Relaxed structures: Cd4Zn2S3Se3

One point defect at a time was put into Cd4Zn2S3Se3: S vacancy (next to 1 Cd and 3 Zn); Se vacancy (site 1 of 3). The perfect cell has 36 atoms. Its lattice was held, and the atoms relaxed.

Cd4Zn2S3Se3 (Cm), relaxed in r2SCAN (VASP):
{"group": "Cm", "cell": {"a": 15.355, "b": 4.112, "c": 9.848, "beta": 105.23}, "sites": [["Cd", "2a", 0.0523, 0, 0.6081], ["Cd", "2a", 0.1157, 0, 0.2273], ["Cd", "2a", 0.2193, 0.5, 0.9444], ["Cd", "2a", 0.4424, 0, 0.8854], ["S", "2a", 0.0947, 0.5, 0.0689], ["S", "2a", 0.2707, 0, 0.4147], ["S", "2a", 0.4229, 0.5, 0.7253], ["Se", "2a", 0.1626, 0.5, 0.6686], ["Se", "2a", 0.3229, 0, 0.0343], ["Se", "2a", 0.4741, 0.5, 0.3379], ["Zn", "2a", 0.286, 0.5, 0.5487], ["Zn", "2a", 0.3825, 0, 0.2904]]}

Cd4Zn2S3Se3 (Cm), relaxed in PBEsol (VASP):
{"group": "Cm", "cell": {"a": 15.238, "b": 4.084, "c": 9.776, "beta": 105.3}, "sites": [["Cd", "2a", 0.0523, 0, 0.6087], ["Cd", "2a", 0.1155, 0, 0.2271], ["Cd", "2a", 0.2192, 0.5, 0.9448], ["Cd", "2a", 0.4429, 0, 0.8851], ["S", "2a", 0.0949, 0.5, 0.0693], ["S", "2a", 0.2702, 0, 0.4145], ["S", "2a", 0.4231, 0.5, 0.7256], ["Se", "2a", 0.1625, 0.5, 0.6689], ["Se", "2a", 0.3232, 0, 0.0336], ["Se", "2a", 0.4743, 0.5, 0.3379], ["Zn", "2a", 0.2858, 0.5, 0.5482], ["Zn", "2a", 0.3823, 0, 0.2904]]}

A neutral S vacancy (next to 1 Cd and 3 Zn) in Cd4Zn2S3Se3 (Cm), 36-atom cell, relaxed in r2SCAN (VASP):
35
Lattice="-2.5878 0 9.5017 7.6775 -6.1686 0.0009 7.6775 6.1686 0.0009" pbc="T T T"
Se 12.518 -2.056 0.219
Se 4.877 -0.013 0.298
Se 12.554 2.069 0.299
S 8.905 4.112 0.606
S 8.974 -4.047 0.765
S 8.974 -0.066 0.765
Cd 1.025 -0.003 2.11
Cd 8.702 2.059 2.111
Cd 9.653 -2.056 2.507
Zn 5.218 -4.04 2.731
Zn 5.218 -0.073 2.731
Zn 4.632 4.112 2.723
Se 6.634 -2.056 3.076
Se 13.907 -0.081 3.167
Se 6.23 2.137 3.166
S 3.075 -0.123 3.845
S 10.753 2.179 3.846
Zn 2.965 -2.056 5.216
Zn 10.627 0.578 5.471
Zn 2.95 1.478 5.47
Cd 6.901 -2.056 5.639
Cd -0.777 -0.004 5.677
Cd 6.901 2.061 5.678
Se 8.443 -4.129 6.328
Se 8.443 0.016 6.328
Se 8.424 4.112 6.346
S 4.663 -2.056 6.865
S 12.324 0.07 6.904
S 4.646 1.986 6.903
Cd 4.457 4.112 8.351
Cd 4.582 -4.043 8.51
Cd 4.582 -0.07 8.51
Cd 0.898 -2.056 8.978
Cd 8.547 0.033 8.988
Cd 0.87 2.023 8.987

A neutral S vacancy (next to 1 Cd and 3 Zn) in Cd4Zn2S3Se3 (Cm), 36-atom cell, relaxed in PBEsol (VASP):
35
Lattice="-2.5748 0 9.4306 7.6191 -6.1264 -0.0045 7.6191 6.1264 -0.0045" pbc="T T T"
Se 12.414 -2.042 0.223
Se 4.845 -0.012 0.292
Se 12.464 2.054 0.288
S 8.838 4.084 0.592
S 8.899 -4.012 0.76
S 8.899 -0.072 0.76
Cd 1.018 -0.006 2.085
Cd 8.637 2.048 2.081
Cd 9.562 -2.042 2.476
Zn 5.178 -4.015 2.718
Zn 5.178 -0.069 2.718
Zn 4.589 4.084 2.719
Se 6.606 -2.042 3.028
Se 13.801 -0.09 3.128
Se 6.182 2.132 3.133
S 3.047 -0.121 3.803
S 10.666 2.163 3.799
Zn 2.942 -2.042 5.169
Zn 10.542 0.563 5.418
Zn 2.923 1.479 5.422
Cd 6.843 -2.042 5.581
Cd -0.773 -0.005 5.635
Cd 6.846 2.047 5.631
Se 8.366 -4.097 6.282
Se 8.366 0.013 6.282
Se 8.358 4.084 6.291
S 4.63 -2.042 6.807
S 12.234 0.064 6.849
S 4.614 1.978 6.853
Cd 4.409 4.084 8.289
Cd 4.542 -4.019 8.429
Cd 4.542 -0.065 8.429
Cd 0.888 -2.042 8.907
Cd 8.469 0.037 8.92
Cd 0.85 2.005 8.924

A neutral Se vacancy (site 1 of 3) in Cd4Zn2S3Se3 (Cm), 36-atom cell, relaxed in r2SCAN (VASP):
35
Lattice="-2.5878 0 9.5017 7.6775 -6.1686 0.0009 7.6775 6.1686 0.0009" pbc="T T T"
Se 4.814 0.135 0.241
Se 12.492 1.921 0.242
S 8.758 4.112 0.534
S 9.161 -4.058 0.574
S 9.161 -0.054 0.574
Cd 1.245 0.008 2.037
Cd 8.923 2.048 2.038
Cd 8.83 -2.056 2.11
Zn 5.082 -4.124 2.667
Zn 5.082 0.011 2.667
Se 6.376 -2.056 3.148
Se 14.113 0.015 3.198
Se 6.436 2.041 3.197
Zn 5.219 4.112 3.22
S 3.068 -0.009 3.901
S 10.746 2.065 3.902
S 10.735 -2.056 3.962
Zn 2.959 -2.056 5.2
Zn 10.585 0.047 5.235
Zn 2.908 2.009 5.235
Cd 6.91 -2.056 5.731
Cd -0.816 0.011 5.856
Cd 6.862 2.045 5.857
Se 8.425 4.112 6.342
Se 8.42 -4.106 6.417
Se 8.42 -0.007 6.417
S 4.615 -2.056 6.878
S 12.222 -0.03 6.936
S 4.545 2.087 6.935
Cd 4.565 -4.095 8.45
Cd 4.565 -0.018 8.45
Cd 3.933 4.112 8.516
Cd 0.853 -2.056 8.983
Cd 8.984 -0.559 9.041
Cd 1.307 2.615 9.04

A neutral Se vacancy (site 1 of 3) in Cd4Zn2S3Se3 (Cm), 36-atom cell, relaxed in PBEsol (VASP):
35
Lattice="-2.5748 0 9.4306 7.6191 -6.1264 -0.0045 7.6191 6.1264 -0.0045" pbc="T T T"
Se 4.778 0.135 0.23
Se 12.398 1.907 0.225
S 8.685 4.084 0.525
S 9.102 -4.031 0.56
S 9.102 -0.053 0.56
Cd 1.237 0.01 2.017
Cd 8.856 2.032 2.012
Cd 8.763 -2.042 2.079
Zn 5.038 -4.094 2.649
Zn 5.038 0.01 2.649
Se 6.331 -2.042 3.119
Se 14.012 0.021 3.161
Se 6.393 2.021 3.166
Zn 5.172 4.084 3.172
S 10.641 -2.042 3.924
S 3.035 -0.007 3.871
S 10.655 2.049 3.866
Zn 2.932 -2.042 5.157
Zn 10.501 0.041 5.187
Zn 2.882 2.001 5.191
Cd 6.858 -2.042 5.684
Cd -0.823 0.008 5.81
Cd 6.797 2.034 5.806
Se 8.351 4.084 6.29
Se 8.348 -4.081 6.37
Se 8.348 -0.003 6.37
S 4.582 -2.042 6.825
S 12.123 -0.031 6.884
S 4.504 2.073 6.889
Cd 4.529 -4.063 8.382
Cd 4.529 -0.021 8.382
Cd 3.894 4.084 8.451
Cd 0.833 -2.042 8.917
Cd 8.915 -0.557 8.964
Cd 1.296 2.599 8.969
